Relaxed structures: Cs2S3

Films of Cs2S3 with (100) faces were cut to different thicknesses. Each has the bulk's composition, and bare surfaces. The in-plane lattice was held at the bulk's, and all atoms relaxed.

Cs2S3 (Cmc21), relaxed in PBEsol (Quantum ESPRESSO):
{"group": "Cmc2_1", "cell": {"a": 7.558, "b": 10.967, "c": 7.942}, "sites": [["Cs", "4a", 0, 0.1023, 0.4661], ["Cs", "4a", 0, 0.4225, 0.6956], ["S", "4a", 0, 0.2029, 0.996], ["S", "8b", 0.2227, 0.1624, 0.8509]]}

The (100) surface of Cs2S3 (Cmc21), 7.6 Å film, relaxed in PBEsol (Quantum ESPRESSO):
20
Lattice="7.9424 0 0 0 10.9672 0 0 0 20.1447" pbc="T T F"
S 6.824 3.388 6.674
S 2.853 7.58 6.674
Cs 3.701 4.526 7.901
Cs 7.673 6.441 7.901
Cs 5.518 0.816 8.392
S 7.923 3.115 8.397
S 3.952 7.853 8.397
Cs 1.547 10.151 8.392
S 6.687 3.636 10.021
S 2.716 7.332 10.021
S 2.716 1.848 10.124
S 6.687 9.119 10.124
S 3.952 2.369 11.748
S 7.923 8.598 11.748
Cs 1.547 4.667 11.752
Cs 5.518 6.3 11.752
Cs 7.673 0.958 12.243
Cs 3.701 10.01 12.243
S 2.853 2.096 13.471
S 6.824 8.871 13.471

The (100) surface of Cs2S3 (Cmc21), 11.4 Å film, relaxed in PBEsol (Quantum ESPRESSO):
30
Lattice="7.9424 0 0 0 10.9672 0 0 0 23.93" pbc="T T F"
S 6.82 3.311 6.646
S 2.849 7.656 6.646
Cs 3.689 4.543 7.908
Cs 7.661 6.424 7.908
Cs 5.529 0.809 8.431
S 7.89 3.111 8.398
S 3.919 7.856 8.398
Cs 1.557 10.158 8.431
S 6.659 3.738 9.974
S 2.688 7.229 9.974
S 2.818 1.859 10.287
S 6.79 9.109 10.287
Cs 7.704 1.142 11.965
S 4.006 2.275 11.965
Cs 1.527 4.672 11.965
Cs 5.498 6.295 11.965
S 0.034 8.692 11.965
Cs 3.732 9.825 11.965
S 2.818 1.859 13.643
S 6.79 9.109 13.643
S 6.659 3.738 13.956
S 2.688 7.229 13.956
Cs 5.529 0.809 15.499
S 7.89 3.111 15.532
S 3.919 7.856 15.532
Cs 1.557 10.158 15.499
Cs 3.689 4.543 16.022
Cs 7.661 6.424 16.022
S 6.82 3.311 17.284
S 2.849 7.656 17.284

The (100) surface of Cs2S3 (Cmc21), 15.1 Å film, relaxed in PBEsol (Quantum ESPRESSO):
40
Lattice="7.9424 0 0 0 10.9672 0 0 0 27.7152" pbc="T T F"
S 6.83 3.299 6.666
S 2.859 7.668 6.666
Cs 3.698 4.55 7.892
Cs 7.669 6.418 7.892
S 7.893 3.112 8.423
S 3.922 7.855 8.423
Cs 5.503 0.824 8.452
Cs 1.532 10.143 8.452
S 6.66 3.771 9.988
S 2.689 7.197 9.988
S 2.765 1.901 10.231
S 6.736 9.066 10.231
S 3.974 2.257 11.905
S 0.003 8.711 11.905
Cs 7.684 1.141 11.967
Cs 1.55 4.667 11.979
Cs 5.522 6.3 11.979
Cs 3.713 9.826 11.967
S 2.836 1.779 13.589
S 6.808 9.188 13.589
S 6.808 3.704 14.126
S 2.836 7.263 14.126
Cs 5.522 0.817 15.736
Cs 3.713 4.343 15.748
Cs 7.684 6.625 15.748
Cs 1.55 10.15 15.736
S 0.003 3.227 15.81
S 3.974 7.74 15.81
S 6.736 3.583 17.485
S 2.765 7.385 17.485
S 2.689 1.713 17.727
S 6.66 9.254 17.727
S 3.922 2.371 19.292
Cs 1.532 4.66 19.263
Cs 5.503 6.307 19.263
S 7.893 8.596 19.292
Cs 7.669 0.934 19.823
Cs 3.698 10.033 19.823
S 2.859 2.185 21.049
S 6.83 8.783 21.049
